Relaxed structures: LaAuAl3

One point defect at a time was put into LaAuAl3: Au vacancy; Al-on-Au antisite; N interstitial. The perfect cell has 25 atoms. Its lattice was held, and the atoms relaxed.

LaAuAl3 (I4mm), relaxed in PBEsol (Quantum ESPRESSO):
{"group": "I4mm", "cell": {"a": 4.337, "c": 10.852}, "sites": [["Al", "2a", 0, 0, 0.3985], ["Al", "4b", 0, 0.5, 0.2501], ["Au", "2a", 0, 0, 0.6278], ["La", "2a", 0, 0, 0.9894]]}

A neutral Au vacancy in LaAuAl3 (I4mm), 25-atom cell, relaxed in PBEsol (Quantum ESPRESSO):
{"group": "I4", "cell": {"a": 9.698, "c": 10.852}, "sites": [["Al", "2a", 0, 0, 0.0232], ["Al", "4b", 0, 0.5, 0.3507], ["Al", "8c", 0.0909, 0.8157, 0.3392], ["Al", "8c", 0.0942, 0.804, 0.8542], ["Al", "8c", 0.1008, 0.2939, 0.4962], ["Au", "8c", 0.1069, 0.3002, 0.7301], ["La", "2a", 0, 0, 0.5967], ["La", "8c", 0.0991, 0.3056, 0.0881]]}

A neutral Al-on-Au antisite in LaAuAl3 (I4mm), 25-atom cell, relaxed in PBEsol (Quantum ESPRESSO):
{"group": "I4", "cell": {"a": 9.698, "c": 10.852}, "sites": [["Al", "2a", 0, 0, 0.2158], ["Al", "2a", 0, 0, 0.9828], ["Al", "4b", 0, 0.5, 0.3505], ["Al", "8c", 0.0986, 0.3, 0.4996], ["Al", "8c", 0.1003, 0.8007, 0.3531], ["Al", "8c", 0.1014, 0.7943, 0.8484], ["Au", "8c", 0.102, 0.3009, 0.7278], ["La", "2a", 0, 0, 0.5982], ["La", "8c", 0.0989, 0.2984, 0.0918]]}

A neutral N interstitial in LaAuAl3 (I4mm), 25-atom cell, relaxed in PBEsol (Quantum ESPRESSO):
26
Lattice="-6.5059 -2.1686 5.426 6.5059 2.1686 5.426 -2.1686 6.5059 5.426" pbc="T T T"
Al -2.176 -0.004 2.762
Al 0.007 2.124 2.789
Al -4.337 0.021 4.393
La 2.169 2.189 5.341
La -2.15 2.147 5.356
Au 0.057 4.347 6.802
Au -4.394 4.368 6.802
Au -4.337 0.021 6.879
Au -0.005 0.059 6.903
Au 4.344 4.32 6.903
Al -2.168 4.358 7.909
Al -2.174 0.086 8.215
Al -4.317 2.199 8.163
Al 0.009 2.213 8.188
Al 2.17 4.341 8.209
Al -0.019 6.517 8.163
Al -6.517 2.165 9.75
Al 2.181 6.551 9.75
Al -2.173 2.39 9.84
N -2.168 4.358 9.786
Al -2.163 6.326 9.84
La -0.017 0.063 10.782
La -4.359 4.346 10.87
La 0.023 4.37 10.87
Al -2.168 4.358 13.599
Al 0 6.544 13.635
